Relaxed structures: Li2InGaS4

In Li2InGaS4, every S atom was replaced by O, Se or Te. Each began in the structure of Li2InGaS4, and the atoms and the lattice relaxed within its symmetry.

Li2InGaS4 (I-4), relaxed in HSE06 (our DFT code):
{"group": "I-4", "cell": {"a": 5.638, "c": 10.774}, "sites": [["Ga", "2c", 0, 0.5, 0.25], ["In", "2b", 0, 0, 0.5], ["Li", "2a", 0, 0, 0], ["Li", "2d", 0, 0.5, 0.75], ["S", "8g", 0.234, 0.2588, 0.1309]]}

Li2InGaS4 (I-4), relaxed in SCAN+rVV10 (VASP):
{"group": "I-4", "cell": {"a": 5.596, "c": 10.699}, "sites": [["Ga", "2c", 0, 0.5, 0.25], ["In", "2b", 0, 0, 0.5], ["Li", "2a", 0, 0, 0], ["Li", "2d", 0, 0.5, 0.75], ["S", "8g", 0.2336, 0.2557, 0.131]]}

Li2InGaO4 (I-4), relaxed in PBEsol (our DFT code):
{"group": "I-4", "cell": {"a": 4.54, "c": 9.143}, "sites": [["Ga", "2c", 0, 0.5, 0.25], ["In", "2b", 0, 0, 0.5], ["Li", "2a", 0, 0, 0], ["Li", "2d", 0, 0.5, 0.75], ["O", "8g", 0.2282, 0.2541, 0.1327]]}

Li2InGaO4 (I-4), relaxed in r2SCAN (our DFT code):
{"group": "I-4", "cell": {"a": 4.532, "c": 9.158}, "sites": [["Ga", "2c", 0, 0.5, 0.25], ["In", "2b", 0, 0, 0.5], ["Li", "2a", 0, 0, 0], ["Li", "2d", 0, 0.5, 0.75], ["O", "8g", 0.2278, 0.2551, 0.1328]]}

Li2InGaO4 (I-4), relaxed in r2SCAN+D3(BJ)-ATM (our DFT code):
{"group": "I-4", "cell": {"a": 4.511, "c": 9.147}, "sites": [["Ga", "2c", 0, 0.5, 0.25], ["In", "2b", 0, 0, 0.5], ["Li", "2a", 0, 0, 0], ["Li", "2d", 0, 0.5, 0.75], ["O", "8g", 0.2277, 0.2535, 0.1329]]}

Li2InGaO4 (I-4), relaxed in SCAN+rVV10 (VASP):
{"group": "I-4", "cell": {"a": 4.512, "c": 9.112}, "sites": [["Ga", "2c", 0, 0.5, 0.25], ["In", "2b", 0, 0, 0.5], ["Li", "2a", 0, 0, 0], ["Li", "2d", 0, 0.5, 0.75], ["O", "8g", 0.2275, 0.2516, 0.1326]]}

Li2InGaSe4 (I-4), relaxed in HSE06 (our DFT code):
{"group": "I-4", "cell": {"a": 5.93, "c": 11.31}, "sites": [["Ga", "2c", 0, 0.5, 0.25], ["In", "2b", 0, 0, 0.5], ["Li", "2a", 0, 0, 0], ["Li", "2d", 0, 0.5, 0.75], ["Se", "8g", 0.2351, 0.2566, 0.1306]]}

Li2InGaSe4 (I-4), relaxed in r2SCAN+D3(BJ)-ATM (our DFT code):
{"group": "I-4", "cell": {"a": 5.888, "c": 11.254}, "sites": [["Ga", "2c", 0, 0.5, 0.25], ["In", "2b", 0, 0, 0.5], ["Li", "2a", 0, 0, 0], ["Li", "2d", 0, 0.5, 0.75], ["Se", "8g", 0.2344, 0.2541, 0.1308]]}

Li2InGaSe4 (I-4), relaxed in SCAN+rVV10 (VASP):
{"group": "I-4", "cell": {"a": 5.886, "c": 11.24}, "sites": [["Ga", "2c", 0, 0.5, 0.25], ["In", "2b", 0, 0, 0.5], ["Li", "2a", 0, 0, 0], ["Li", "2d", 0, 0.5, 0.75], ["Se", "8g", 0.2346, 0.2537, 0.1305]]}

Li2InGaTe4 (I-4), relaxed in HSE06 (our DFT code):
{"group": "I-4", "cell": {"a": 6.416, "c": 12.27}, "sites": [["Ga", "2c", 0, 0.5, 0.25], ["In", "2b", 0, 0, 0.5], ["Li", "2a", 0, 0, 0], ["Li", "2d", 0, 0.5, 0.75], ["Te", "8g", 0.2367, 0.2559, 0.1299]]}

Li2InGaTe4 (I-4), relaxed in r2SCAN+D3(BJ)-ATM (our DFT code):
{"group": "I-4", "cell": {"a": 6.381, "c": 12.217}, "sites": [["Ga", "2c", 0, 0.5, 0.25], ["In", "2b", 0, 0, 0.5], ["Li", "2a", 0, 0, 0], ["Li", "2d", 0, 0.5, 0.75], ["Te", "8g", 0.2361, 0.2538, 0.1301]]}

Li2InGaTe4 (I-4), relaxed in SCAN+rVV10 (VASP):
{"group": "I-4", "cell": {"a": 6.396, "c": 12.143}, "sites": [["Ga", "2c", 0, 0.5, 0.25], ["In", "2b", 0, 0, 0.5], ["Li", "2a", 0, 0, 0], ["Li", "2d", 0, 0.5, 0.75], ["Te", "8g", 0.2363, 0.2542, 0.1298]]}

Li2InGaSe4 (I-4), held on the lattice of Li2InGaS4, relaxed in HSE06 (our DFT code):
{"group": "I-4", "cell": {"a": 5.638, "c": 10.774}, "sites": [["Ga", "2c", 0, 0.5, 0.25], ["In", "2b", 0, 0, 0.5], ["Li", "2a", 0, 0, 0], ["Li", "2d", 0, 0.5, 0.75], ["Se", "8g", 0.2345, 0.2393, 0.1309]]}

Li2InGaSe4 (I-4), held on the lattice of Li2InGaS4, relaxed in PBEsol (our DFT code):
{"group": "I-4", "cell": {"a": 5.608, "c": 10.706}, "sites": [["Ga", "2c", 0, 0.5, 0.25], ["In", "2b", 0, 0, 0.5], ["Li", "2a", 0, 0, 0], ["Li", "2d", 0, 0.5, 0.75], ["Se", "8g", 0.2342, 0.2364, 0.1311]]}

Li2InGaSe4 (I-4), held on the lattice of Li2InGaS4, relaxed in r2SCAN (our DFT code):
{"group": "I-4", "cell": {"a": 5.639, "c": 10.761}, "sites": [["Ga", "2c", 0, 0.5, 0.25], ["In", "2b", 0, 0, 0.5], ["Li", "2a", 0, 0, 0], ["Li", "2d", 0, 0.5, 0.75], ["Se", "8g", 0.2339, 0.2394, 0.1311]]}

Li2InGaSe4 (I-4), held on the lattice of Li2InGaS4, relaxed in r2SCAN+D3(BJ)-ATM (our DFT code):
{"group": "I-4", "cell": {"a": 5.602, "c": 10.727}, "sites": [["Ga", "2c", 0, 0.5, 0.25], ["In", "2b", 0, 0, 0.5], ["Li", "2a", 0, 0, 0], ["Li", "2d", 0, 0.5, 0.75], ["Se", "8g", 0.2339, 0.2376, 0.1311]]}

Li2InGaSe4 (I-4), held on the lattice of Li2InGaS4, relaxed in SCAN+rVV10 (VASP):
{"group": "I-4", "cell": {"a": 5.596, "c": 10.703}, "sites": [["Ga", "2c", 0, 0.5, 0.25], ["In", "2b", 0, 0, 0.5], ["Li", "2a", 0, 0, 0], ["Li", "2d", 0, 0.5, 0.75], ["Se", "8g", 0.2343, 0.237, 0.1309]]}
